Relaxed structures: Sc2In3AlN6

One point defect at a time was put into Sc2In3AlN6: N vacancy (next to 1 Al, 3 In and 2 Sc); N vacancy (next to 2 Al, 3 In and 1 Sc); Sc vacancy (site 1 of 2). The perfect cell has 24 atoms. Its lattice was held, and the atoms relaxed.

A neutral N vacancy (next to 1 Al, 3 In and 2 Sc) in Sc2In3AlN6 (Pm), 24-atom cell, relaxed in r2SCAN (VASP):
23
Lattice="5.5194 3.2083 -0.014 -5.5194 3.2083 0.014 -0.0198 -3.2083 7.8485" pbc="T T T"
N 0.877 1.58 1.204
N 0.877 4.837 1.204
N -1.827 3.208 1.293
N 3.653 3.208 1.329
In -3.671 3.208 2.626
In -0.922 1.626 2.688
In 4.598 1.582 2.674
In 1.753 3.208 2.686
N -0.043 0 4.015
N 2.913 1.527 4.116
N -2.607 1.682 4.131
Sc -4.577 1.628 5.231
Sc 0.943 1.581 5.217
Al -1.863 0 5.252
Al 3.544 0 5.312
N -0.953 -1.619 6.427
N -3.645 0 6.38
N 1.849 0 6.418
N -0.953 1.619 6.427
Sc -0.04 0 7.805
Sc 5.445 0 7.787
In -2.783 1.599 7.811
In 2.736 1.609 7.797

A neutral N vacancy (next to 1 Al, 3 In and 2 Sc) in Sc2In3AlN6 (Pm), 24-atom cell, relaxed in PBEsol (VASP):
23
Lattice="5.4982 3.1981 -0.0172 -5.4982 3.1981 0.0172 -0.0244 -3.1981 7.8152" pbc="T T T"
N 0.867 1.577 1.192
N 0.867 4.819 1.192
N -1.819 3.198 1.286
N 3.639 3.198 1.323
In -3.661 3.198 2.615
In -0.918 1.621 2.681
In 4.58 1.577 2.663
In 1.737 3.198 2.674
N -0.041 0 4.007
N 2.896 1.525 4.101
N -2.602 1.673 4.118
Sc 0.939 -1.57 5.197
Al -1.858 0 5.228
Sc 0.939 1.57 5.197
Al 3.541 0 5.294
N -0.943 -1.621 6.397
N -3.643 0 6.352
N 1.825 0 6.388
N -0.943 1.621 6.397
Sc 5.421 0 7.748
Sc -0.044 0 7.77
In -2.778 1.594 7.778
In 2.72 1.604 7.761

A neutral N vacancy (next to 2 Al, 3 In and 1 Sc) in Sc2In3AlN6 (Pm), 24-atom cell, relaxed in r2SCAN (VASP):
23
Lattice="5.5194 3.2083 -0.014 -5.5194 3.2083 0.014 -0.0198 -3.2083 7.8485" pbc="T T T"
N 0.829 1.604 1.152
N 3.706 3.2 1.241
N -1.813 3.217 1.255
N 0.924 4.813 1.3
In 4.583 1.604 2.647
In 1.896 0.06 2.696
In -0.95 1.604 2.657
In 1.896 3.149 2.696
N -0.242 -0.019 4.068
N -2.69 1.604 4.114
N -0.242 3.227 4.068
Sc -4.633 1.604 5.207
Sc 0.916 1.604 5.176
Al -1.785 0.16 5.341
Al -1.785 3.048 5.341
N -0.977 -1.604 6.411
N -3.604 -0.014 6.37
N 1.915 0.014 6.356
N -0.925 1.604 6.44
Sc -0.03 -0.005 7.845
Sc 5.489 0.005 7.831
In -2.808 1.604 7.807
In 2.74 1.604 7.758

A neutral N vacancy (next to 2 Al, 3 In and 1 Sc) in Sc2In3AlN6 (Pm), 24-atom cell, relaxed in PBEsol (VASP):
23
Lattice="5.4982 3.1981 -0.0172 -5.4982 3.1981 0.0172 -0.0244 -3.1981 7.8152" pbc="T T T"
Sc -0.014 3.196 0.001
Sc 5.484 3.201 -0.016
N 0.816 1.599 1.147
N -1.812 3.206 1.247
N 3.686 3.19 1.23
N 0.908 4.797 1.289
In 4.557 1.599 2.64
In 1.876 0.06 2.677
In -0.95 1.599 2.65
In 1.876 3.138 2.677
N -0.219 -0.015 4.052
N -2.678 1.599 4.095
N -0.219 3.213 4.052
Sc -4.603 1.599 5.19
Sc 0.895 1.599 5.17
Al -1.774 0.136 5.326
Al -1.774 3.062 5.326
N -3.6 -0.015 6.337
N 1.898 0.015 6.32
N -0.977 -1.599 6.369
N -0.907 1.599 6.421
In 2.72 1.599 7.724
In -2.806 1.599 7.77

A neutral Sc vacancy (site 1 of 2) in Sc2In3AlN6 (Pm), 24-atom cell, spin-polarized, relaxed in r2SCAN (VASP):
23
Lattice="5.5194 3.2083 -0.014 -5.5194 3.2083 0.014 -0.0198 -3.2083 7.8485" pbc="T T T"
N 0.953 1.71 1.349
N -1.827 3.208 1.276
N 3.563 3.208 1.348
N 0.953 4.707 1.349
In 1.826 0 2.612
In -0.93 1.593 2.635
In 4.59 1.615 2.621
In 1.835 3.208 2.773
N -0.059 0 3.986
N -2.706 1.618 4.05
N 2.813 1.59 4.036
N -0.105 3.208 4.063
Sc 0.889 -1.637 5.3
Al -1.827 0 5.268
Sc 0.889 1.637 5.3
Al -1.758 3.208 5.341
N -1.015 -1.523 6.335
N -3.522 0 6.33
N -1.015 1.523 6.335
N 1.848 0 6.437
In 2.745 1.608 7.749
Sc -0.072 0 7.793
In -2.775 1.6 7.763

A neutral Sc vacancy (site 1 of 2) in Sc2In3AlN6 (Pm), 24-atom cell, spin-polarized, relaxed in PBEsol (VASP) (doubtful):
23
Lattice="5.4982 3.1981 -0.0172 -5.4982 3.1981 0.0172 -0.0244 -3.1981 7.8152" pbc="T T T"
N 0.937 1.698 1.342
N -1.822 3.198 1.265
N 0.937 4.698 1.342
N 3.55 3.198 1.357
In 1.803 0 2.576
In -0.924 1.581 2.612
In 4.574 1.618 2.594
In 1.829 3.198 2.733
N -0.068 0 3.996
N 2.809 1.557 4.035
N -0.094 3.198 4.045
N -2.689 1.641 4.052
Al -1.81 0 5.244
Sc 0.879 -1.632 5.276
Sc 0.879 1.632 5.276
Al -1.775 3.198 5.294
N -1.006 -1.522 6.315
N -3.509 0 6.296
N -1.006 1.522 6.315
N 1.812 0 6.41
In -2.768 1.603 7.738
In 2.731 1.595 7.72
Sc -0.062 0 7.781
